Relaxed structures: Mn4Zn3Pd

In Mn4Zn3Pd, every Zn atom was replaced by Ni or Hg. Each began in the structure of Mn4Zn3Pd, and the atoms and the lattice relaxed within its symmetry.

Mn4Ni3Pd (Im-3m), held on the lattice of Mn4Zn3Pd, spin-polarized, relaxed in LDA (GPAW):
{"group": "Im-3m", "cell": {"a": 5.873}, "sites": [["Mn", "8c", 0.25, 0.25, 0.25], ["Ni", "6b", 0, 0, 0.5], ["Pd", "2a", 0, 0, 0]]}
